Relaxed structures: GeCr2SiTe6

Sheets with different numbers of (0001) layers were taken from layered GeCr2SiTe6, stacked as in the bulk. Each sheet stands free in vacuum, and its atoms and in-plane lattice relaxed.

A sheet of GeCr2SiTe6 (R3), 1 layer, spin-polarized, relaxed in PBE+D3(BJ):
10
Lattice="6.7711 0 0 -3.3855 5.8639 0 0 0 16.4125" pbc="T T F"
Te 2.461 0 6.477
Te -1.231 2.132 6.477
Te 2.155 3.732 6.477
Si 0 0 7.04
Cr 3.386 1.955 8.199
Cr 0 3.909 8.199
Ge 0 0 9.376
Te 4.222 0 9.933
Te 1.275 2.208 9.933
Te -2.111 3.656 9.933

A sheet of GeCr2SiTe6 (R3), 2 layers, spin-polarized, relaxed in PBE+D3(BJ):
20
Lattice="6.7781 0 0 -3.389 5.87 0 0 0 23.0385" pbc="T T F"
Te -1.226 2.139 6.452
Te 2.149 3.739 6.452
Te -0.923 5.862 6.452
Si 0 0 7.003
Cr 3.389 1.957 8.162
Cr 0 3.913 8.187
Ge 0 0 9.338
Te 4.234 0.012 9.892
Te 1.282 2.197 9.892
Te 4.65 3.661 9.892
Te -0.926 1.94 13.147
Te 2.172 4.098 13.147
Te -1.246 5.702 13.147
Si 3.389 1.957 13.693
Cr 0 3.913 14.839
Cr 0 0 14.87
Ge 3.389 1.957 16.03
Te 0.837 1.967 16.584
Te -2.104 4.162 16.584
Te 1.267 5.612 16.584

A sheet of GeCr2SiTe6 (R3), 3 layers, spin-polarized, relaxed in PBE+D3(BJ):
30
Lattice="6.7818 0 0 -3.3909 5.8732 0 0 0 29.6644" pbc="T T F"
Te -1.226 2.14 6.449
Te 2.151 3.742 6.449
Te -0.925 5.865 6.449
Si 0 0 7
Cr 3.391 1.958 8.157
Cr 0 3.915 8.182
Ge 0 0 9.336
Te 4.237 0.012 9.885
Te 1.283 2.198 9.885
Te 4.653 3.663 9.885
Te -0.925 1.931 13.123
Te 2.181 4.106 13.123
Te -1.256 5.708 13.123
Si 3.391 1.958 13.659
Cr 0 3.915 14.8
Cr 0 0 14.86
Ge 3.391 1.958 15.995
Te 0.845 1.981 16.543
Te -2.098 4.151 16.543
Te 1.253 5.615 16.543
Te 2.174 0.185 19.779
Te 5.535 1.79 19.779
Te 2.464 3.898 19.779
Si 0 3.915 20.322
Cr 0 0 21.469
Cr 3.391 1.958 21.501
Ge 0 3.915 22.659
Te 4.676 0.248 23.213
Te 1.267 1.7 23.213
Te 4.229 3.926 23.213

A sheet of GeCr2SiTe6 (R3), 4 layers, spin-polarized, relaxed in PBE+D3(BJ):
40
Lattice="6.7847 0 0 -3.3924 5.8757 0 0 0 36.2904" pbc="T T F"
Te -1.226 2.14 6.459
Te 2.152 3.744 6.459
Te -0.926 5.868 6.459
Si 0 0 7.009
Cr 3.392 1.959 8.167
Cr 0 3.917 8.192
Ge 0 0 9.345
Te 4.239 0.012 9.893
Te 1.283 2.198 9.893
Te 4.655 3.665 9.893
Te -0.926 1.932 13.122
Te 2.182 4.108 13.122
Te -1.256 5.712 13.122
Si 3.392 1.959 13.656
Cr 0 3.917 14.797
Cr 0 0 14.857
Ge 3.392 1.959 15.993
Te 0.845 1.982 16.538
Te -2.099 4.153 16.538
Te 1.254 5.617 16.538
Te 2.182 0.191 19.752
Te 5.528 1.794 19.752
Te 2.467 3.891 19.752
Si 0 3.917 20.285
Cr 0 0 21.428
Cr 3.392 1.959 21.488
Ge 0 3.917 22.621
Te 4.685 0.235 23.168
Te 1.253 1.701 23.168
Te 4.239 3.94 23.168
Te -1.217 2.143 26.397
Te 2.145 3.75 26.397
Te -0.928 5.858 26.397
Si 0 0 26.94
Cr 3.392 1.959 28.086
Cr 0 3.917 28.118
Ge 0 0 29.277
Te 4.231 0.01 29.829
Te 1.286 2.206 29.829
Te 4.66 3.659 29.829
